Relaxed structures from a DFT study of Mg on Ga's site in GaN (P63mc)

They can include metastable forms, forms that only their symmetry keeps from distorting, and reference structures, such as a clean host or a free molecule. Many lattices were held, and may come from another functional.

A supercell with the defect (35 Ga, 1 Mg and 36 N atoms, charge -1), relaxed in r2SCAN:
72
Lattice="9.567 0 0 4.7835 8.2853 0 0 0 10.3854" pbc="T T T"
N 3.187 1.837 1.958
N 6.375 1.837 1.958
N 9.564 1.839 2.032
N 4.781 4.6 1.956
N 7.971 4.601 1.959
N 11.158 4.601 1.959
N 6.377 7.362 1.958
N 9.564 7.362 1.953
N 12.752 7.362 1.958
Ga 1.577 0.927 2.6
Ga 4.781 0.92 2.59
Ga 7.984 0.927 2.6
Ga 3.183 3.678 2.588
Ga 6.378 3.678 2.588
Ga 9.564 3.663 2.6
Ga 4.781 6.445 2.588
Ga 7.969 6.441 2.59
Ga 11.16 6.441 2.59
N 4.786 0.921 4.549
N 3.193 3.685 4.548
N 6.38 3.685 4.548
N 4.786 6.445 4.548
N 7.977 6.447 4.549
N 11.163 6.447 4.549
N 1.604 0.919 4.566
N 7.968 0.919 4.566
N 9.57 3.693 4.566
Ga 3.193 1.843 5.194
Ga 6.379 1.843 5.194
Ga 9.57 1.844 5.195
Ga 4.786 4.605 5.192
Ga 7.975 4.607 5.194
Ga 11.164 4.607 5.194
Ga 6.382 7.366 5.194
Ga 9.57 7.367 5.194
Ga 12.757 7.366 5.194
N 3.192 1.843 7.142
N 6.369 1.843 7.142
N 4.781 4.601 7.148
N 7.963 4.603 7.142
N 11.165 4.603 7.142
N 6.375 7.355 7.142
N 12.754 7.355 7.142
N 9.564 1.839 7.153
N 9.564 7.362 7.151
Ga 1.599 0.915 7.804
Ga 4.781 0.922 7.798
Ga 7.963 0.915 7.804
Ga 3.185 3.679 7.794
Ga 6.377 3.679 7.794
Ga 9.564 3.688 7.804
Ga 4.781 6.444 7.793
Ga 7.967 6.44 7.798
Ga 11.162 6.44 7.798
N 1.661 0.886 9.718
N 4.786 0.926 9.749
N 7.911 0.886 9.718
N 3.193 3.685 9.748
N 6.38 3.685 9.748
N 9.57 3.758 9.719
N 4.786 6.445 9.748
N 7.973 6.445 9.749
N 11.167 6.445 9.749
Ga 3.182 1.83 10.377
Ga 6.39 1.83 10.377
Mg 9.57 1.843 10.375
Ga 4.786 4.605 10.382
Ga 7.992 4.604 10.377
Ga 11.147 4.604 10.377
Ga 6.388 7.382 10.377
Ga 9.57 7.367 10.375
Ga 12.752 7.382 10.377

A supercell with the defect (95 Ga, 1 Mg and 96 N atoms, charge -1), relaxed in r2SCAN:
192
Lattice="12.756 0 0 6.378 11.047 0 0 0 15.5782" pbc="T T T"
Ga 6.379 1.842 0.002
Ga 4.78 4.601 0
Ga 7.977 4.601 0
Ga 6.379 7.37 0
Ga 9.567 7.365 0.002
Ga 15.946 7.365 0.002
N 3.191 1.84 1.959
N 6.377 1.841 1.961
N 9.563 1.84 1.959
N 12.755 1.841 2.033
N 4.783 4.603 1.959
N 7.971 4.603 1.959
N 11.16 4.605 1.959
N 14.35 4.605 1.959
N 6.377 7.364 1.959
N 9.566 7.364 1.961
N 12.755 7.364 1.957
N 15.944 7.364 1.961
N 7.974 10.124 1.959
N 11.161 10.126 1.957
N 14.349 10.126 1.957
N 17.536 10.124 1.959
Ga 1.58 0.928 2.596
Ga 4.779 0.922 2.593
Ga 7.975 0.922 2.594
Ga 11.174 0.928 2.596
Ga 3.183 3.679 2.59
Ga 6.377 3.682 2.594
Ga 9.571 3.679 2.59
Ga 12.755 3.666 2.596
Ga 4.783 6.444 2.594
Ga 7.972 6.444 2.594
Ga 11.161 6.44 2.594
Ga 14.349 6.44 2.593
Ga 6.377 9.211 2.59
Ga 9.563 9.208 2.593
Ga 12.755 9.205 2.592
Ga 15.947 9.208 2.594
N 1.604 0.916 4.566
N 4.786 0.921 4.554
N 7.971 0.921 4.554
N 11.153 0.916 4.567
N 3.19 3.683 4.554
N 6.379 3.683 4.554
N 9.567 3.683 4.554
N 12.757 3.693 4.566
N 4.784 6.445 4.553
N 7.973 6.445 4.553
N 11.162 6.446 4.554
N 14.352 6.446 4.554
N 6.379 9.207 4.554
N 9.569 9.205 4.554
N 12.756 9.206 4.552
N 15.944 9.205 4.554
Ga 3.19 1.841 5.193
Ga 6.379 1.842 5.19
Ga 9.567 1.841 5.193
Ga 12.757 1.842 5.177
Ga 4.783 4.603 5.19
Ga 7.974 4.603 5.19
Ga 11.163 4.604 5.193
Ga 14.35 4.604 5.193
Ga 6.379 7.367 5.19
Ga 9.568 7.366 5.19
Ga 12.757 7.365 5.19
Ga 15.945 7.366 5.19
Ga 7.974 10.128 5.193
Ga 11.162 10.127 5.19
Ga 14.351 10.127 5.19
Ga 17.539 10.128 5.193
N 6.377 1.841 7.148
N 12.755 1.84 7.144
N 4.784 4.603 7.148
N 7.971 4.603 7.148
N 6.377 7.363 7.148
N 9.566 7.364 7.148
N 12.755 7.365 7.148
N 15.945 7.364 7.148
N 11.161 10.125 7.148
N 14.349 10.125 7.148
N 3.19 1.841 7.151
N 9.564 1.841 7.151
N 11.159 4.604 7.151
N 14.351 4.604 7.151
N 7.972 10.124 7.151
N 17.538 10.124 7.151
Ga 1.591 0.921 7.787
Ga 4.783 0.92 7.789
Ga 7.971 0.92 7.789
Ga 11.163 0.921 7.787
Ga 3.189 3.682 7.789
Ga 6.377 3.682 7.789
Ga 9.566 3.682 7.789
Ga 12.755 3.679 7.787
Ga 4.783 6.444 7.789
Ga 7.972 6.444 7.789
Ga 11.161 6.444 7.789
Ga 14.35 6.444 7.789
Ga 6.377 9.204 7.789
Ga 9.567 9.205 7.789
Ga 12.755 9.205 7.79
Ga 15.944 9.205 7.789
N 1.595 0.922 9.742
N 4.786 0.92 9.743
N 7.972 0.92 9.743
N 11.163 0.921 9.742
N 3.192 3.684 9.741
N 6.379 3.683 9.745
N 9.566 3.684 9.741
N 12.757 3.682 9.742
N 4.785 6.444 9.744
N 7.973 6.444 9.745
N 11.163 6.446 9.743
N 14.351 6.446 9.743
N 6.379 9.204 9.741
N 9.57 9.206 9.743
N 12.757 9.206 9.746
N 15.944 9.206 9.743
Ga 3.19 1.842 10.385
Ga 6.379 1.841 10.388
Ga 9.568 1.842 10.385
Ga 12.757 1.841 10.399
Ga 4.784 4.603 10.388
Ga 7.974 4.603 10.389
Ga 11.162 4.603 10.385
Ga 14.352 4.603 10.385
Ga 6.379 7.366 10.389
Ga 9.568 7.365 10.388
Ga 12.757 7.364 10.389
Ga 15.946 7.365 10.388
Ga 7.973 10.127 10.385
Ga 11.162 10.127 10.389
Ga 14.352 10.127 10.389
Ga 17.541 10.127 10.385
N 3.194 1.844 12.331
N 6.377 1.841 12.34
N 9.561 1.843 12.331
N 12.755 1.84 12.348
N 4.784 4.603 12.342
N 7.971 4.603 12.342
N 11.156 4.605 12.332
N 14.356 4.605 12.331
N 6.378 7.363 12.342
N 9.566 7.364 12.34
N 12.755 7.363 12.343
N 15.945 7.364 12.34
N 7.972 10.119 12.331
N 11.161 10.126 12.343
N 14.35 10.126 12.343
N 17.539 10.119 12.331
Ga 1.603 0.915 12.999
Ga 4.781 0.923 12.987
Ga 7.974 0.922 12.987
Ga 11.152 0.915 12.999
Ga 3.186 3.68 12.985
Ga 6.378 3.681 12.985
Ga 9.57 3.68 12.985
Ga 12.756 3.691 12.999
Ga 4.783 6.444 12.985
Ga 7.972 6.444 12.985
Ga 11.16 6.44 12.987
Ga 14.351 6.44 12.987
Ga 6.377 9.209 12.985
Ga 9.563 9.206 12.987
Ga 12.755 9.205 12.986
Ga 15.948 9.205 12.987
N 1.666 0.881 14.912
N 4.799 0.922 14.94
N 7.958 0.922 14.94
N 11.091 0.88 14.912
N 3.192 3.684 14.939
N 6.379 3.685 14.941
N 9.566 3.683 14.939
N 12.757 3.764 14.912
N 4.786 6.444 14.94
N 7.971 6.444 14.941
N 11.154 6.457 14.94
N 14.36 6.457 14.94
N 6.378 9.205 14.939
N 9.574 9.193 14.94
N 12.756 9.206 14.94
N 15.939 9.193 14.94
Ga 3.183 1.829 15.57
Ga 9.573 1.828 15.571
Mg 12.756 1.841 15.566
Ga 11.177 4.605 15.57
Ga 14.337 4.605 15.57
Ga 12.756 7.362 15.574
Ga 7.981 10.139 15.57
Ga 11.159 10.128 15.574
Ga 14.353 10.128 15.574
Ga 17.531 10.139 15.57

A supercell with the defect (35 Ga, 1 Mg and 36 N atoms, charge -1), relaxed in HSE06 with r2SCAN's correction to the forces for the k-mesh:
72
Lattice="9.5511 0 0 4.7755 8.2715 0 0 0 10.3603" pbc="T T T"
N 9.548 7.35 1.949
N 3.182 1.835 1.955
N 6.364 1.835 1.955
N 9.548 1.836 2.034
N 4.773 4.593 1.952
N 7.957 4.594 1.955
N 11.14 4.594 1.955
N 6.366 7.35 1.955
N 12.731 7.35 1.955
Ga 1.576 0.925 2.593
Ga 4.773 0.918 2.583
Ga 7.971 0.925 2.593
Ga 3.178 3.673 2.581
Ga 6.368 3.673 2.581
Ga 9.549 3.658 2.593
Ga 4.773 6.435 2.581
Ga 7.956 6.431 2.583
Ga 11.142 6.431 2.583
N 4.778 0.92 4.539
N 3.187 3.679 4.538
N 6.369 3.679 4.538
N 4.778 6.434 4.538
N 7.963 6.437 4.539
N 11.144 6.437 4.539
N 1.602 0.917 4.557
N 7.955 0.917 4.557
N 9.554 3.687 4.557
Ga 3.187 1.84 5.18
Ga 6.368 1.84 5.181
Ga 9.553 1.84 5.182
Ga 4.778 4.597 5.179
Ga 7.961 4.599 5.18
Ga 11.146 4.599 5.18
Ga 6.371 7.354 5.18
Ga 9.553 7.355 5.181
Ga 12.736 7.354 5.18
N 3.187 1.84 7.125
N 6.359 1.84 7.125
N 9.548 1.836 7.136
N 4.773 4.593 7.132
N 7.95 4.596 7.125
N 11.147 4.596 7.125
N 6.364 7.342 7.125
N 9.548 7.35 7.134
N 12.733 7.343 7.125
Ga 1.597 0.913 7.784
Ga 4.773 0.92 7.778
Ga 7.95 0.913 7.784
Ga 3.18 3.673 7.774
Ga 6.366 3.673 7.774
Ga 9.549 3.682 7.784
Ga 4.773 6.433 7.774
Ga 7.954 6.43 7.778
Ga 11.143 6.43 7.778
N 1.663 0.882 9.694
N 4.778 0.924 9.726
N 7.894 0.882 9.694
N 3.187 3.679 9.725
N 6.369 3.679 9.725
N 9.554 3.757 9.694
N 4.778 6.434 9.725
N 7.959 6.434 9.725
N 11.148 6.434 9.725
Mg 9.554 1.84 10.349
Ga 9.553 7.355 10.349
Ga 3.177 1.827 10.351
Ga 6.379 1.827 10.351
Ga 4.778 4.597 10.356
Ga 7.978 4.596 10.351
Ga 11.129 4.596 10.351
Ga 6.377 7.369 10.351
Ga 12.73 7.369 10.351

A supercell with the defect (35 Ga, 1 Mg and 36 N atoms, charge -1), relaxed in PBEsol with r2SCAN's correction to the forces for the k-mesh:
72
Lattice="9.5416 0 0 4.7708 8.2633 0 0 0 10.3637" pbc="T T T"
N 9.539 7.342 1.948
N 3.178 1.832 1.954
N 6.358 1.832 1.954
N 9.539 1.833 2.033
N 4.768 4.588 1.951
N 7.949 4.589 1.954
N 11.128 4.589 1.954
N 6.359 7.343 1.954
N 12.718 7.343 1.954
Ga 1.574 0.924 2.596
Ga 4.768 0.917 2.585
Ga 7.962 0.923 2.596
Ga 3.175 3.669 2.583
Ga 6.361 3.669 2.583
Ga 9.539 3.654 2.596
Ga 4.768 6.428 2.583
Ga 7.947 6.424 2.585
Ga 11.13 6.424 2.585
N 4.774 0.919 4.539
N 3.185 3.676 4.538
N 6.363 3.676 4.538
N 4.774 6.428 4.538
N 7.956 6.431 4.539
N 11.133 6.431 4.539
N 1.601 0.916 4.557
N 7.947 0.916 4.557
N 9.545 3.684 4.557
Ga 3.185 1.839 5.183
Ga 6.362 1.839 5.183
Ga 9.544 1.839 5.184
Ga 4.774 4.593 5.182
Ga 7.953 4.595 5.183
Ga 11.135 4.595 5.183
Ga 6.365 7.346 5.183
Ga 9.544 7.348 5.184
Ga 12.724 7.346 5.183
N 3.184 1.838 7.126
N 6.352 1.838 7.126
N 9.539 1.833 7.137
N 4.768 4.588 7.133
N 7.941 4.591 7.126
N 11.136 4.591 7.126
N 6.357 7.335 7.126
N 9.539 7.342 7.136
N 12.72 7.335 7.126
Ga 1.595 0.911 7.787
Ga 4.768 0.919 7.783
Ga 7.941 0.911 7.787
Ga 3.176 3.669 7.778
Ga 6.36 3.669 7.778
Ga 9.539 3.679 7.787
Ga 4.768 6.426 7.778
Ga 7.945 6.423 7.783
Ga 11.132 6.423 7.783
N 1.662 0.881 9.695
N 4.774 0.924 9.728
N 7.887 0.882 9.695
N 3.184 3.676 9.727
N 6.363 3.675 9.728
N 9.545 3.754 9.695
N 4.774 6.429 9.727
N 7.951 6.428 9.728
N 11.138 6.428 9.728
Ga 3.174 1.825 10.356
Ga 6.373 1.825 10.356
Mg 9.545 1.839 10.353
Ga 4.774 4.593 10.36
Ga 7.97 4.592 10.356
Ga 11.118 4.592 10.356
Ga 9.544 7.348 10.353
Ga 6.371 7.362 10.356
Ga 12.718 7.362 10.356
